Relaxed structures: TiCoNi6

In TiCoNi6, a fraction x of the Ti atoms was replaced by Zr. Every composition used one cell of 16 atoms with 2 of these sites, and the atoms and the lattice relaxed.

TiCoNi6 (P4/mmm), spin-polarized, relaxed in PBEsol (VASP):
{"group": "P4/mmm", "cell": {"a": 4.968, "c": 3.514}, "sites": [["Co", "1c", 0.5, 0.5, 0], ["Ni", "2f", 0, 0.5, 0], ["Ni", "4k", 0.2553, 0.2553, 0.5], ["Ti", "1a", 0, 0, 0]]}

TiCoNi6 (P4/mmm), spin-polarized, relaxed in LDA (our DFT code):
{"group": "P4/mmm", "cell": {"a": 4.912, "c": 3.479}, "sites": [["Co", "1c", 0.5, 0.5, 0], ["Ni", "2f", 0, 0.5, 0], ["Ni", "4k", 0.2553, 0.2553, 0.5], ["Ti", "1a", 0, 0, 0]]}

ZrTiCo2Ni12 (I4/mmm), spin-polarized, relaxed in LDA (our DFT code):
{"group": "I4/mmm", "cell": {"a": 7.023, "c": 7.029}, "sites": [["Co", "4c", 0, 0.5, 0], ["Ni", "8h", 0.2454, 0.2454, 0.5], ["Ni", "16n", 0, 0.2597, 0.2539], ["Ti", "2b", 0, 0, 0.5], ["Zr", "2a", 0, 0, 0]]}

ZrTiCo2Ni12 (I4/mmm), spin-polarized, relaxed in r2SCAN (our DFT code):
{"group": "I4/mmm", "cell": {"a": 7.157, "c": 7.137}, "sites": [["Co", "4c", 0, 0.5, 0], ["Ni", "8h", 0.2458, 0.2458, 0.5], ["Ni", "16n", 0, 0.258, 0.2542], ["Ti", "2b", 0, 0, 0.5], ["Zr", "2a", 0, 0, 0]]}

ZrCoNi6 (P4/mmm), spin-polarized, relaxed in PBEsol (VASP):
{"group": "P4/mmm", "cell": {"a": 5.093, "c": 3.562}, "sites": [["Co", "1c", 0.5, 0.5, 0], ["Ni", "2f", 0, 0.5, 0], ["Ni", "4k", 0.2642, 0.2642, 0.5], ["Zr", "1a", 0, 0, 0]]}

ZrCoNi6 (P4/mmm), spin-polarized, relaxed in LDA (our DFT code):
{"group": "P4/mmm", "cell": {"a": 5.035, "c": 3.526}, "sites": [["Co", "1c", 0.5, 0.5, 0], ["Ni", "2f", 0, 0.5, 0], ["Ni", "4k", 0.2643, 0.2643, 0.5], ["Zr", "1a", 0, 0, 0]]}
